SnSi2Ge3 (C2221)

SnSi2Ge3 was derived from SnSi2Ge3 (C222; itself made from SiGe by substitution) by rearranging the Si and Sn atoms into a pattern of space group C2221.

Method
GPAW relaxed the cell in PBEsol, with GPAW's PBE PAW data sets, plane waves to 550 eV, Gaussian smearing of 0.02 eV. That geometry also served for the hybrid HSE06 (VASP). A copy was also relaxed with the machine-learned potential PET-MAD-S 1.6.

Computing times, on virtual CPUs of a shared server
Method | k-points | One run
PBEsol (GPAW) | 5×5×5 | 7.5 min on 4 CPUs
GLLB-SC (GPAW) | 5×5×5 | 13 min on 2 CPUs
HSE06 (VASP) | 3×3×3 | not given
PET-MAD-S 1.6 | n/a | under 1 s on 1 CPU
One run is the wall time to compute the 12-atom cell from scratch, at fixed geometry with those k-points, plus any analysis of its bands, orbitals and charges, which differs between methods.

In PBEsol, the conduction edge lies off the points of symmetry and was only roughly located, which at times puts the electron mass 10% or more off.

Properties
Property | Method and value
Band gap (eV) | PBEsol gives 0.36, HSE06 gives 0.97
Formation energy (eV/atom) | PBEsol gives 0.046, PET-MAD-S 1.6 gives 0.043
Volume per atom (Å³) | PBEsol gives 23.50, PET-MAD-S 1.6 gives 23.57
Bulk modulus (GPa) | PET-MAD-S 1.6 gives 67
Harmonic-mean electron mass (m_e) | PBEsol gives 0.266

In PBEsol the gap is indirect; the valence edge is mainly Ge p and Si p.

Stability
At 0 K, PET-MAD-S 1.6 finds no imaginary vibration in a supercell of 24 atoms. In PBEsol it is unstable against its elements.

Structure
The crystal is orthorhombic (C2221). Its primitive cell in extended XYZ format, in Å:
12
Lattice="-7.222 -5.4351 0 9.0387 -0.0118 0 0 0 5.73" pbc="T T T"
Si -1.721 -3.601 5.73
Si -7.111 -5.398 5.73
Si 0.928 -2.717 2.865
Si -4.462 -4.515 2.865
Sn 3.624 -1.818 5.73
Sn 6.453 -0.874 2.865
Ge 0.13 -4.419 1.305
Ge 1.77 -0.845 1.56
Ge -3.498 -2.841 1.432
Ge -0.732 -1.835 4.425
Ge 2.725 -3.708 4.17
Ge -2.686 -5.274 4.297